Relaxed structures: MoS2

The crystal structure of MoS2 was changed from R3m to R-3m or octahedral (1T). The composition was held, and the atoms and the lattice relaxed within each structure's symmetry.

MoS2 (R-3m), unstable to distortion according to a learned potential, relaxed in PBE+D3(BJ) (GPAW):
{"group": "R-3m", "cell": {"a": 3.132, "c": 17.855}, "sites": [["Mo", "3a", 0, 0, 0], ["S", "6c", 0, 0, 0.2435]]}

MoS2 (P-3m1), unstable to distortion according to a learned potential, relaxed in PBE+D3(BJ) (GPAW):
{"group": "P-3m1", "cell": {"a": 3.173, "c": 5.791}, "sites": [["Mo", "1a", 0, 0, 0], ["S", "2d", "1/3", "2/3", 0.2717]]}
